Computed properties of BaRh2Mg3 (P6/mmm)

This crystal was modelled from BaRh2Zn3 (P6/mmm) by replacing Zn by Mg.

Method
We optimised the atoms and lattice with plane-wave r2SCAN in our DFT code, keeping the symmetry. For comparison we relaxed it with the hybrid HSE06 (our DFT code), PBEsol (our DFT code) and the machine-learned potential SevenNet-0.

Computing times, on virtual CPUs of a shared AMD EPYC server
Method | k-points | One run
r2SCAN (our DFT code) | 8×8×10 | 51 s on 1 CPU
r2SCAN (GPAW) | 8×8×10 | not given
PBEsol (our DFT code) | 8×8×10 | 39 s on 1 CPU
MVS (VASP) | 8×8×10 | not given
r2SCAN+SOC (our DFT code) | 8×8×10 | 57 s on 2 CPUs
HSE06 (our DFT code) | 7×7×8 | 50 s on 6 CPUs
SevenNet-0 | n/a | under 1 s on 1 CPU
PBEsol+DMFT (w2dynamics) | 12×8×8 | not given
One run is the wall time to compute the 6-atom cell from scratch, at fixed geometry with those k-points, plus any analysis of its bands, orbitals and charges, which differs between methods. DMFT's k-points and times are for primitive cells, which can have fewer atoms, and one run covers its bands and all the iterations of its loop.

A machine-learned potential finds that this structure, once disturbed, distorts and gains at least 39 meV per atom. HSE06 tends to make a metal's bands too wide and its moments too large, so a GGA is often nearer to measurement. The density of states is a broadened average over interpolated bands, and can be 20% or more from the value at the Fermi level itself.

Properties
Property | Method and value
Formation energy (eV/atom) | r2SCAN gives −0.274, HSE06 gives −0.380, PBEsol gives −0.218, SevenNet-0 gives −0.335
Volume per atom (Å³) | r2SCAN gives 22.06, HSE06 gives 21.99, PBEsol gives 21.53, SevenNet-0 gives 22.41
Bulk modulus (GPa) | HSE06 gives 61, PBEsol gives 62, SevenNet-0 gives 63
Density of states at E_F (states/eV per atom) | r2SCAN gives 0.40, HSE06 gives 0.32, PBEsol gives 0.49
Shear modulus (GPa) | HSE06 gives 25, PBEsol gives 26, SevenNet-0 gives 25
Debye temperature from elasticity (K) | HSE06 gives 261, PBEsol gives 262, SevenNet-0 gives 259
Highest phonon at Γ (cm⁻¹) | HSE06 gives 332, PBEsol gives 340, SevenNet-0 gives 321

It has no band gap in r2SCAN. It has none in HSE06 either. Dynamical mean-field theory (PBEsol+DMFT in w2dynamics; U = 4.5 eV and J = 0.67 eV on Rh d) describes the paramagnet at 600 K. Such results depend on U and J. The paramagnet is a Fermi liquid. It has a mass enhancement of 1.0 and no large unscreened d moment.

Stability
At 0 K, PBEsol finds no imaginary vibration at the zone centre, though SevenNet-0 finds it unstable, with imaginary vibration in a supercell of 48 atoms (down to 49i cm⁻¹).

Structure
The crystal is hexagonal, P6/mmm (No. 191), with a = 6.284 Å, c = 3.870 Å. Its sites are Mg 3g (0, 1/2, 1/2); Rh 2c (1/3, 2/3, 0); Ba 1a (0, 0, 0).